VWMoRu (F-43m)

The starting structure is a calculated one from the Alexandria database (agm001312687).

VASP relaxed the cell in r2SCAN, with PBE PAW potentials (V_sv, Mo_sv, Ru_pv, W_sv), a 500 eV cutoff, Gaussian smearing of 0.1 eV. That geometry also served for RPA@r2SCAN (VASP).

Computing times, on virtual CPUs of a shared Intel Xeon server
Method | k-points | One run
r2SCAN (VASP) | 10×10×10 | not given
MS2 (VASP) | 10×10×10 | not given
OFR2 (VASP) | 10×10×10 | not given
HSE06 (VASP) | 8×8×8 | not given
RPA@r2SCAN (VASP) | n/a | not given
PBEsol+DMFT (w2dynamics) | 16×16×16 | 22 min on 8 CPUs
One run is the wall time to compute the 4-atom cell from scratch, at fixed geometry with those k-points, plus any analysis of its bands, orbitals and charges, which differs between methods. HSE06 (VASP) takes its exact exchange from every second k-point along each axis. The RPA's time for a cell covers about twenty starts of its program, on the primitive cell and several k-meshes, which count as one run. DMFT's k-points and times are for primitive cells, which can have fewer atoms, and one run covers its bands and all the iterations of its loop.

The RPA's numerical error is about 5 meV per atom in a crystal with a clear gap and 15 in one without, or at times three times that, so it doesn't resolve smaller differences. The thermal expansion is from quasi-harmonic theory to first order, for the perfect crystal. Against 74 measured crystals, r2SCAN's mean coefficient was typically 10% off, and one time in ten 30% or more. PBEsol's was no worse, at 9% and 21%. The phonons were computed in supercells, with k-meshes of their own and a smearing of 0.3 eV. The learned potential's expansion is only a rough guide: typically 10% off PBEsol's, and at times a third or more. A metal's electrons add a small part, which the learned potential leaves out. The heat capacity is that of harmonic phonons and any free electrons at the static lattice, with the work of expansion. Against 65 measured crystals, the heat capacity in r2SCAN or PBEsol was typically 1.5% off, and one time in ten 5% or more.

Cubic, F-43m (No. 216), with a = 6.165 Å
V 4a (0, 0, 0)
Mo 4c (1/4, 1/4, 1/4)
Ru 4d (1/4, 1/4, 3/4)
W 4b (0, 0, 1/2)

Formation energy (eV/atom): r2SCAN gives −0.085, RPA@r2SCAN gives −0.067
Volume per atom (Å³): r2SCAN gives 14.65
Mean linear thermal expansion coefficient at 300 K (10⁻⁶/K): r2SCAN gives 6.31
Heat capacity at constant pressure at 300 K (J/(K·mol of atoms)): r2SCAN gives 24.3

It has no band gap in r2SCAN, and the states at the Fermi level are mainly V d, Ru d and W d. It has none in HSE06 either. Dynamical mean-field theory (PBEsol+DMFT in w2dynamics; U = 3.2 eV and J = 0.53 eV on Mo d; U = 4.7 eV and J = 0.62 eV on Ru d; U = 4.9 eV and J = 0.64 eV on V d) describes the paramagnet at 600 K. Such results depend on U and J. The paramagnet is a Fermi liquid. It has a mass enhancement of 1.2 and no large unscreened d moment.

At 0 K, r2SCAN finds no imaginary vibration at the zone centre.